Cu6PbWS8 (F-43m)

This crystal was derived from Cu6SnWSe8 (F-43m) by replacing Sn by Pb, then replacing Se by S.

How was it computed?
r2SCAN: meta-GGA DFT (VASP), gave the structure
HSE06: hybrid DFT (VASP), relaxed for itself
PBEsol: plane-wave DFT (GPAW), relaxed for itself
PBEsol+U: plane-wave DFT (VASP; U = 7 eV on Cu d), relaxed for itself

Computing times, on virtual CPUs of a shared Intel Xeon server
Method | k-points | One run
r2SCAN (VASP) | 4×4×4 | not given
PBEsol (GPAW) | 4×4×4 | 2.1 min on 2 CPUs
PBEsol+U (VASP) | 4×4×4 | not given
SCAN (VASP) | 4×4×4 | not given
CAM-B3LYP (VASP) | 2×2×2 | not given
HSE06 (VASP) | 2×2×2 | not given
One run is the wall time to compute the 16-atom cell from scratch, at fixed geometry with those k-points, plus any analysis of its bands, orbitals and charges, which differs between methods. Semilocal runs correct the energies, forces and stresses of HSE06 (VASP) for a coarse k-mesh, and a single run's time leaves them out.

Spin-orbit coupling is left out of the properties listed below, though the crystal holds Pb and W. The formation energy's elemental references include the S8 molecule. The HSE06 k-mesh is coarse, which can put its gap about 0.1 eV off.

Where are the atoms?
data_Cu6PbWS8
_symmetry_space_group_name_H-M 'F-43m'
_symmetry_Int_Tables_number 216
_cell_length_a 10.893
_cell_length_b 10.893
_cell_length_c 10.893
_cell_angle_alpha 90
_cell_angle_beta 90
_cell_angle_gamma 90
loop_
_atom_site_label
_atom_site_fract_x
_atom_site_fract_y
_atom_site_fract_z
Cu1 0 0 0.2523
S1 0.1151 0.1151 0.6151
S2 0.1195 0.1195 0.1195
Pb1 0.25 0.25 0.75
W1 0 0 0

Pb has 4 S at 2.55 Å.

What does the calculation predict?
Method | Band gap (eV) | Formation energy (eV/atom) | Volume per atom (Å³)
r2SCAN | 0.00 | −0.447 | 20.20
HSE06 | 0.77 | −0.422 | 20.61
PBEsol | 0.00 | −0.369 | 19.81
PBEsol+U | 0.00 | n/a | 19.76

It has no band gap in r2SCAN. CAM-B3LYP typically makes a semiconductor's gap 2.5 eV too wide. The hybrid CAM-B3LYP in the program VASP disagrees on the band gap, giving 3.07 eV.

What is known of its stability?
At 0 K, the machine-learned potential PET-OMAD-S finds no imaginary vibration at the zone centre.